Relaxed structures: SiC

Biaxial strain was applied to SiC in the (11-20) plane. Positive strain is tensile. The atoms and the rest of the lattice relaxed, so that the only stress is the imposed one.

SiC (P63mc), -2% biaxial strain in the (11-20) plane, relaxed in PBEsol (GPAW):
{"group": "Cmc2_1", "cell": {"a": 3.106, "b": 5.23, "c": 4.956}, "sites": [["C", "4a", 0, 0.3306, 0.3763], ["Si", "4a", 0, 0.3331, 0.9987]]}
